Relaxed structures: TaW3Mo2

The amount of Zr in TaW3Mo2 was varied, by putting it in place of one Ta atom in cells of 36 and 24 atoms. In each cell the atoms and the lattice relaxed.

TaW3Mo2 (Cm), relaxed in PBEsol (Quantum ESPRESSO):
{"group": "Cm", "cell": {"a": 9.468, "b": 4.48, "c": 5.468, "beta": 125.14}, "sites": [["Mo", "2a", 0.0005, 0, 0.5009], ["Mo", "2a", 0.1648, 0.5, 0.833], ["Ta", "2a", 0.499, 0.5, 0.0002], ["W", "2a", 0.1691, 0.5, 0.3358], ["W", "2a", 0.3311, 0, 0.6628], ["W", "2a", 0.3355, 0, 0.1672]]}

Zr substituting for Ta in TaW3Mo2 (Cm), 16.7% Zr, relaxed in r2SCAN (VASP):
36
Lattice="-1.6077 6.7879 -4.516 1.6077 6.7879 4.516 9.542 0 0.0369" pbc="T T T"
W 1.096 6.788 -3.742
W -1.05 4.504 -2.983
W 3.715 6.788 -2.98
W -1.05 9.072 -2.983
Mo 1.589 4.526 -2.245
Mo 6.341 6.788 -2.207
Mo 1.589 9.05 -2.245
W 4.223 4.524 -1.503
W 8.999 6.788 -1.481
W 4.223 9.052 -1.503
Mo 2.106 2.268 -0.746
Mo 6.866 4.529 -0.722
Mo 2.102 6.788 -0.744
Mo 6.866 9.047 -0.722
Mo 2.106 11.307 -0.746
Zr 9.526 0 0.037
Ta 4.76 2.266 0.02
Ta 9.531 4.527 0.038
Ta 4.76 6.788 0.021
Ta 9.531 9.049 0.038
Ta 4.76 11.31 0.02
W 7.439 2.27 0.785
W 2.681 4.528 0.762
W 7.444 6.788 0.782
W 2.681 9.048 0.762
W 7.439 11.306 0.785
W 5.326 4.524 1.534
W 0.55 6.788 1.508
W 5.326 9.052 1.534
Mo 7.956 4.526 2.287
Mo 3.202 6.788 2.252
Mo 7.956 9.05 2.287
W 10.596 4.501 3.012
W 5.835 6.788 3.011
W 10.596 9.074 3.012
Mo 8.451 6.788 3.782

Zr substituting for Ta in TaW3Mo2 (Cm), 16.7% Zr, relaxed in PBEsol (Quantum ESPRESSO):
36
Lattice="-1.5963 6.7318 -4.4844 1.5963 6.7318 4.4844 9.4779 0 0.0353" pbc="T T T"
W 1.082 6.732 -3.717
W -1.044 4.47 -2.965
W 3.69 6.732 -2.961
W -1.044 8.994 -2.965
Mo 1.579 4.489 -2.23
Mo 6.301 6.732 -2.195
Mo 1.579 8.975 -2.23
W 4.196 4.487 -1.491
W 8.94 6.732 -1.469
W 4.196 8.977 -1.491
Mo 2.095 2.25 -0.741
Mo 6.822 4.491 -0.719
Mo 2.09 6.732 -0.739
Mo 6.822 8.972 -0.719
Mo 2.095 11.214 -0.741
Zr 9.463 0 0.035
Ta 4.728 2.247 0.019
Ta 9.468 4.489 0.036
Ta 4.728 6.732 0.02
Ta 9.468 8.975 0.036
Ta 4.728 11.217 0.019
W 7.386 2.252 0.779
W 2.659 4.49 0.756
W 7.391 6.732 0.776
W 2.659 8.973 0.756
W 7.386 11.212 0.779
W 5.288 4.487 1.522
W 0.545 6.732 1.497
W 5.288 8.976 1.522
Mo 3.179 6.732 2.238
Mo 7.903 4.489 2.27
Mo 7.903 8.975 2.27
W 10.527 4.467 2.994
W 5.796 6.732 2.991
W 10.527 8.996 2.994
Mo 8.4 6.732 3.755

Zr substituting for Ta in TaW3Mo2 (Cm), 25% Zr, relaxed in r2SCAN (VASP):
24
Lattice="-3.1772 -4.5216 4.5084 3.1772 -4.5216 -4.5084 6.3847 -4.5216 4.5298" pbc="T T T"
Mo 6.371 -6.782 -2.24
Mo 1.583 -4.522 -2.232
W 4.24 -4.522 -1.51
Mo 2.111 -6.778 -0.749
Mo 2.111 -2.265 -0.749
Ta 4.77 -6.779 0.012
W 2.706 -9.043 0.77
W 2.686 -4.522 0.758
W 5.329 -9.043 1.53
W 0.561 -6.763 1.531
W 0.561 -2.28 1.531
Mo 3.194 -6.783 2.268
W 5.829 -11.284 2.991
W 5.829 -6.803 2.991
W 1.064 -4.522 2.993
Mo 3.703 -9.043 3.773
Mo 3.684 -4.522 3.763
Ta 6.375 -9.043 4.532
Ta 1.593 -6.786 4.52
Zr 6.369 -4.522 4.53
W 4.278 -11.298 5.281
W 4.278 -6.788 5.281
W 2.152 -9.043 6.031
Mo 4.803 -9.043 6.771

Zr substituting for Ta in TaW3Mo2 (Cm), 25% Zr, relaxed in PBEsol (Quantum ESPRESSO):
24
Lattice="-3.1537 -4.4876 4.4725 3.1537 -4.4876 -4.4725 6.3398 -4.4876 4.4954" pbc="T T T"
Mo 6.325 -6.731 -2.221
Mo 1.572 -4.488 -2.217
W 4.211 -4.488 -1.496
Mo 2.099 -6.727 -0.743
Mo 2.099 -2.249 -0.743
Ta 4.737 -6.728 0.012
W 2.68 -8.975 0.763
W 2.663 -4.488 0.753
W 5.29 -8.975 1.518
W 0.555 -6.715 1.516
W 0.555 -2.26 1.516
Mo -1.57 -4.488 2.225
Mo 3.172 -6.732 2.251
W 5.79 -11.201 2.973
W 5.79 -6.749 2.973
W 1.058 -4.488 2.972
Mo 3.68 -8.975 3.743
Mo 3.664 -4.488 3.734
Ta 6.33 -8.975 4.497
Ta 1.583 -6.734 4.485
Zr 6.326 -4.488 4.495
W 4.244 -11.213 5.241
W 4.244 -6.737 5.241
W 2.135 -8.975 5.983
